Relaxed structures: Fe2Co2PtNi7

Biaxial strain was applied to Fe2Co2PtNi7 in the (001) plane. Positive strain is tensile. Indices refer to the conventional cell of the ordered crystal (Pmm2). On the tetragonal axes of the simpler crystal in which Co and Ni aren't told apart, (001) is of the type {001}. The atoms and the rest of the lattice relaxed, so that the only stress is the imposed one.

Fe2Co2PtNi7 (Pmm2), spin-polarized, relaxed in PBE (VASP):
{"group": "Pmm2", "cell": {"a": 3.571, "b": 3.626, "c": 10.619}, "sites": [["Co", "1c", 0.5, 0, 0.1576], ["Co", "1c", 0.5, 0, 0.8328], ["Fe", "1a", 0, 0, 0.6724], ["Fe", "1a", 0, 0, 0.9959], ["Ni", "1b", 0, 0.5, 0.1578], ["Ni", "1b", 0, 0.5, 0.5084], ["Ni", "1b", 0, 0.5, 0.8335], ["Ni", "1c", 0.5, 0, 0.5098], ["Ni", "1d", 0.5, 0.5, 0.3322], ["Ni", "1d", 0.5, 0.5, 0.6713], ["Ni", "1d", 0.5, 0.5, 0.996], ["Pt", "1a", 0, 0, 0.3323]]}

Fe2Co2PtNi7 (Pmm2), +1.5% biaxial strain in the (001) plane, spin-polarized, relaxed in PBE (VASP):
{"group": "Pmm2", "cell": {"a": 3.624, "b": 3.681, "c": 10.425}, "sites": [["Co", "1c", 0.5, 0, 0.1568], ["Co", "1c", 0.5, 0, 0.833], ["Fe", "1a", 0, 0, 0.6727], ["Fe", "1a", 0, 0, 0.9957], ["Ni", "1b", 0, 0.5, 0.1579], ["Ni", "1b", 0, 0.5, 0.5088], ["Ni", "1b", 0, 0.5, 0.8335], ["Ni", "1c", 0.5, 0, 0.51], ["Ni", "1d", 0.5, 0.5, 0.3319], ["Ni", "1d", 0.5, 0.5, 0.6716], ["Ni", "1d", 0.5, 0.5, 0.996], ["Pt", "1a", 0, 0, 0.3323]]}

Fe2Co2PtNi7 (Pmm2), +3% biaxial strain in the (001) plane, spin-polarized, relaxed in PBE (VASP):
{"group": "Pmm2", "cell": {"a": 3.678, "b": 3.735, "c": 10.22}, "sites": [["Co", "1c", 0.5, 0, 0.1557], ["Co", "1c", 0.5, 0, 0.8332], ["Fe", "1a", 0, 0, 0.673], ["Fe", "1a", 0, 0, 0.9956], ["Ni", "1b", 0, 0.5, 0.1578], ["Ni", "1b", 0, 0.5, 0.5093], ["Ni", "1b", 0, 0.5, 0.8336], ["Ni", "1c", 0.5, 0, 0.5104], ["Ni", "1d", 0.5, 0.5, 0.3316], ["Ni", "1d", 0.5, 0.5, 0.6719], ["Ni", "1d", 0.5, 0.5, 0.9958], ["Pt", "1a", 0, 0, 0.3322]]}

Fe2Co2PtNi7 (Pmm2), +4.5% biaxial strain in the (001) plane, spin-polarized, relaxed in PBE (VASP):
{"group": "Pmm2", "cell": {"a": 3.731, "b": 3.789, "c": 10.002}, "sites": [["Co", "1c", 0.5, 0, 0.1546], ["Co", "1c", 0.5, 0, 0.8334], ["Fe", "1a", 0, 0, 0.6731], ["Fe", "1a", 0, 0, 0.9954], ["Ni", "1b", 0, 0.5, 0.1575], ["Ni", "1b", 0, 0.5, 0.5099], ["Ni", "1b", 0, 0.5, 0.8336], ["Ni", "1c", 0.5, 0, 0.511], ["Ni", "1d", 0.5, 0.5, 0.3314], ["Ni", "1d", 0.5, 0.5, 0.6723], ["Ni", "1d", 0.5, 0.5, 0.9956], ["Pt", "1a", 0, 0, 0.3322]]}

Fe2Co2PtNi7 (Pmm2), +4.5% biaxial strain in the (001) plane, other dimensions held, spin-polarized, relaxed in PBE (VASP):
{"group": "Pmm2", "cell": {"a": 3.731, "b": 3.789, "c": 10.619}, "sites": [["Co", "1c", 0.5, 0, 0.1571], ["Co", "1c", 0.5, 0, 0.8331], ["Fe", "1a", 0, 0, 0.6728], ["Fe", "1a", 0, 0, 0.996], ["Ni", "1b", 0, 0.5, 0.1587], ["Ni", "1b", 0, 0.5, 0.5083], ["Ni", "1b", 0, 0.5, 0.8336], ["Ni", "1c", 0.5, 0, 0.5095], ["Ni", "1d", 0.5, 0.5, 0.3311], ["Ni", "1d", 0.5, 0.5, 0.6716], ["Ni", "1d", 0.5, 0.5, 0.9964], ["Pt", "1a", 0, 0, 0.3319]]}
